Pd2Ni2GeTi (P4mm)

This crystal was modelled from Pd2Ni2GeSi (P4mm) by replacing Si by Ti.

VASP relaxed the cell in r2SCAN, with PBE PAW potentials (Ti_sv, Ni, Ge_d, Pd), a 500 eV cutoff, Gaussian smearing of 0.1 eV. That geometry also served for the hybrid HSE06 (VASP) and RPA@r2SCAN (VASP). A copy was also relaxed with the machine-learned potential PET-OMat-S.

Computing times, on virtual CPUs of a shared Intel Xeon server
Method | k-points | One run
r2SCAN (VASP) | 11×11×6 | 3.2 min on 4 CPUs
HSE06 (VASP) | 10×10×6 | 32 min on 16 CPUs
RPA@r2SCAN (VASP) | n/a | 2 h on 16 CPUs
PET-OMat-S | n/a | under 1 s on 1 CPU
One run is the wall time to compute the 6-atom cell from scratch, at fixed geometry with those k-points, plus any analysis of its bands, orbitals and charges, which differs between methods. HSE06 (VASP) takes its exact exchange from every second k-point along each axis. The RPA's time for a cell covers about twenty starts of its program, on the primitive cell and several k-meshes, which count as one run.

A machine-learned potential finds that this structure, once disturbed, distorts and gains at least 6 meV per atom. The properties listed below are for a state with no moment on Ni. The RPA's numerical error is about 5 meV per atom in a crystal with a clear gap and 15 in one without, or at times three times that, so it doesn't resolve smaller differences. Its formation energies count from magnetic elements whose own energies can be 0.1 to 0.2 eV per atom off. HSE06 tends to make a metal's bands too wide and its moments too large, so a GGA is often nearer to measurement. The density of states is a broadened average over interpolated bands, and can be 20% or more from the value at the Fermi level itself.

The crystal is tetragonal (P4mm). Its primitive cell in extended XYZ format, in Å:
6
Lattice="3.6104 0 0 0 3.6104 0 0 0 6.3985" pbc="T T T"
Ti 1.805 1.805 1.525
Ni 1.805 0 6.336
Ni 0 1.805 6.336
Ge 0 0 4.745
Pd 0 0 2.258
Pd 1.805 1.805 4.059

Property | r2SCAN | HSE06 | RPA@r2SCAN | PET-OMat-S
Formation energy (eV/atom) | −0.359 | n/a | −0.338 | −0.371
Volume per atom (Å³) | 13.90 | n/a | n/a | 14.21
Density of states at E_F (states/eV per atom) | 0.37 | 0.23 | n/a | n/a

It has no band gap in r2SCAN. It has none in HSE06 either.

At 0 K, PET-OMat-S finds almost no stiffness against one strain.